Computed properties of PdAu2CdZn4 (R-3m)

PdAu2CdZn4 was derived from NiAu2CdZn4 (R-3m; itself made from AuCuZn2 by substitution) by replacing Ni by Pt, then replacing Pt by Pd.

Structure relaxed by PBEsol in the program VASP. Relaxed separately: the machine-learned potential PET-OMat-S.

Computing times, on virtual CPUs of a shared server
Method | k-points | One run
PBEsol (VASP) | 10×10×10 | 2.1 min on 8 CPUs
r2SCAN+rVV10 (VASP) | 10×10×10 | 17 min on 8 CPUs
PET-OMat-S | n/a | under 1 s on 1 CPU
One run is the wall time to compute the 8-atom cell from scratch, at fixed geometry with those k-points, plus any analysis of its bands, orbitals and charges, which differs between methods.

A machine-learned potential finds that this structure, once disturbed, distorts and gains at least 9 meV per atom. The density of states is a broadened average over interpolated bands, and can be 20% or more from the value at the Fermi level itself.

data_PdAu2CdZn4
_symmetry_space_group_name_H-M 'R-3m'
_symmetry_Int_Tables_number 166
_cell_length_a 4.414
_cell_length_b 4.414
_cell_length_c 21.79
_cell_angle_alpha 90
_cell_angle_beta 90
_cell_angle_gamma 120
loop_
_atom_site_label
_atom_site_fract_x
_atom_site_fract_y
_atom_site_fract_z
Pd1 0 0 0.5
Zn1 0 0 0.3814
Zn2 0 0 0.1313
Cd1 0 0 0
Au1 0 0 0.2528

At 0 K, PET-OMat-S finds almost no stiffness against one strain.

Method | Formation energy (eV/atom) | Volume per atom (Å³) | Density of states at E_F (states/eV per atom)
PBEsol | −0.243 | 15.32 | 0.26
PET-OMat-S | −0.240 | 16.24 | n/a

It has no band gap in PBEsol.